Crystal record: LaYPtZn (Amm2)

This crystal was built from LaYPtPd (Amm2) by replacing Pd by Zn.

Method
The geometry is from r2SCAN (500 eV cutoff) under symmetry constraints. Values from the hybrid HSE06 follow a separate relaxation.

Computing times, on virtual CPUs of a shared AMD EPYC server
Method | k-points | One run
r2SCAN | 8×10×10 | 1.8 min on 1 CPU
r2SCAN+SOC | 8×10×10 | 1.9 min on 2 CPUs
HSE06 | 7×8×8 | 83 s on 4 CPUs
HSEsol | 7×8×8 | 80 s on 4 CPUs
One run is the wall time to compute the 4-atom cell from scratch, at fixed geometry with those k-points, plus any analysis of its bands, orbitals and charges, which differs between methods.

The plasma energy is the unscreened one, from the bands' slopes on the Fermi surface, which was sampled on a fine grid of its own, and not on the k-mesh. It is not the plasmon's energy, which is shifted by transitions between bands. Among metals that have been measured, Drude fits to optical data mostly come within 10% of such values for simple and noble metals. They are up to about 40% lower for transition metals and their compounds, and lower still for strongly correlated ones. The mean over directions is a root mean square. Spin-orbit coupling can matter with Pt: in tests on metals with 5d elements, it lowered the plasma energy by 5% typically and 17% at most. The resistivity is only the part that phonons cause in a perfect, ordered crystal, by the Boltzmann equation with harmonic phonons and no thermal expansion. In tests, half of 74 compounds measured 1.1 to 2 times r2SCAN's value, or 1.2 to 2.1 times PBEsol's, in part from their defects. A quarter measured more, carbides often several times as much, and a few about a third less than was computed. Spin-orbit coupling is left out, and can matter with Pt: in tests with Ta, W, Re, Ir and Pt, leaving it out put the resistivity 4 to 36% low. With a mean free path under about 3 nm a real metal's resistivity begins to saturate. That is left out, and may be why PBEsol puts titanium's and vanadium's about 25% high. Vanadium's is 60% high in r2SCAN, which makes its coupling too strong. The mean over directions is the inverse of the mean conductivity, and is near a polycrystal's value. HSE06 tends to make a metal's bands too wide and its moments too large, so a GGA is often nearer to measurement.

Structure
The crystal is orthorhombic (Amm2). Its primitive cell in JSON:
{"lattice_angstrom": [[4.5198, 0.0, 0.0], [0.0, 2.0115, 5.399], [0.0, -2.0115, 5.399]], "species": ["Y", "Zn", "La", "Pt"], "fractional": [[0.5, 0.7254, 0.7254], [0.5, 0.4311, 0.4311], [0.0, 0.0045, 0.0045], [0.0, 0.2873, 0.2873]]}

Stability
At 0 K, r2SCAN finds no imaginary vibration in a supercell of 192 atoms.

Properties
Formation energy (eV/atom): r2SCAN gives −0.803, HSE06 gives −0.814
Volume per atom (Å³): r2SCAN gives 24.54, HSE06 gives 24.79
Resistivity from phonons at 300 K (mean over directions), in μΩ cm: r2SCAN gives 62.8
Drude plasma energy (mean over directions), in eV: r2SCAN gives 3.55

It has no band gap in r2SCAN. It has none in HSE06 or HSEsol either.